Relaxed structures: ZnS

The outermost plane of S on both faces of a (110) film of ZnS was replaced by Se or Te. The film has 10 atoms in its cell. They relaxed, at the in-plane lattice that an earlier step gave it.

A (110) film of ZnS, about 10 Å thick, relaxed in PBEsol (GPAW):
10
Lattice="5.3548 0 0 0 3.7864 0 0 0 20.5729" pbc="T T F"
S 4.023 0 6.359
Zn 2.961 1.893 6.929
Zn 5.242 0 8.317
S 1.237 1.893 8.4
S 3.951 0 10.286
Zn 2.59 1.893 10.286
S 1.237 1.893 12.173
Zn 5.242 0 12.256
Zn 2.961 1.893 13.644
S 4.023 0 14.214

A (110) film of ZnS, about 10 Å thick, with Se for the outermost S, relaxed in PBEsol (GPAW):
10
Lattice="5.3548 0 0 0 3.7864 0 0 0 20.8554" pbc="T T F"
Se 4.081 0 6.322
Zn 2.894 1.893 7.033
Zn 5.24 0 8.455
S 1.237 1.893 8.559
S 3.958 0 10.428
Zn 2.606 1.893 10.428
S 1.237 1.893 12.296
Zn 5.24 0 12.4
Zn 2.894 1.893 13.822
Se 4.081 0 14.533

A (110) film of ZnS, about 10 Å thick, with Te for the outermost S, relaxed in PBEsol (GPAW):
10
Lattice="5.3548 0 0 0 3.7864 0 0 0 20.8554" pbc="T T F"
Te 4.153 0 6.073
Zn 2.791 1.893 6.973
Zn 5.243 0 8.444
S 1.241 1.893 8.585
S 3.976 0 10.428
Zn 2.637 1.893 10.428
S 1.241 1.893 12.27
Zn 5.243 0 12.411
Zn 2.791 1.893 13.882
Te 4.153 0 14.783
